Relaxed structures: NaGeSiN3

In NaGeSiN3, a fraction x of the Na atoms was replaced by Li. Every composition used one cell of 12 atoms with 2 of these sites, and the atoms and the lattice relaxed.

NaGeSiN3 (Cm), relaxed in LDA (SIESTA):
{"group": "Cm", "cell": {"a": 5.618, "b": 9.637, "c": 4.979, "beta": 90.18}, "sites": [["Ge", "4b", 0.1504, 0.1697, 0.0155], ["N", "2a", 0.2732, 0, 0.9594], ["N", "2a", 0.2824, 0.5, 0.4464], ["N", "4b", 0.1158, 0.2227, 0.3773], ["N", "4b", 0.357, 0.2958, 0.8552], ["Na", "2a", 0.1719, 0.5, 0.9874], ["Na", "2a", 0.3453, 0, 0.4813], ["Si", "4b", 0.3404, 0.332, 0.5118]]}

NaLiGe2Si2N6 (Cm), relaxed in LDA (SIESTA):
{"group": "Cm", "cell": {"a": 5.528, "b": 9.538, "c": 4.951, "beta": 90.05}, "sites": [["Ge", "4b", 0.1573, 0.1668, 0.9873], ["Li", "2a", 0.3441, 0, 0.4913], ["N", "2a", 0.2452, 0.5, 0.552], ["N", "2a", 0.2731, 0, 0.0868], ["N", "4b", 0.1312, 0.2059, 0.6162], ["N", "4b", 0.3587, 0.2988, 0.1416], ["Na", "2a", 0.1668, 0.5, 0.0123], ["Si", "4b", 0.3382, 0.3335, 0.4867]]}

LiGeSiN3 (Cm), relaxed in LDA (SIESTA):
{"group": "Cm", "cell": {"a": 5.378, "b": 9.334, "c": 4.895, "beta": 90.04}, "sites": [["Ge", "4b", 0.338, 0.3349, 0.0114], ["Li", "2a", 0.1505, 0.5, 0.5014], ["Li", "2a", 0.3338, 0, 0.0055], ["N", "2a", 0.1888, 0.5, 0.9173], ["N", "2a", 0.2688, 0, 0.4129], ["N", "4b", 0.1569, 0.1825, 0.8668], ["N", "4b", 0.3657, 0.3008, 0.3895], ["Si", "4b", 0.1685, 0.1631, 0.5107]]}
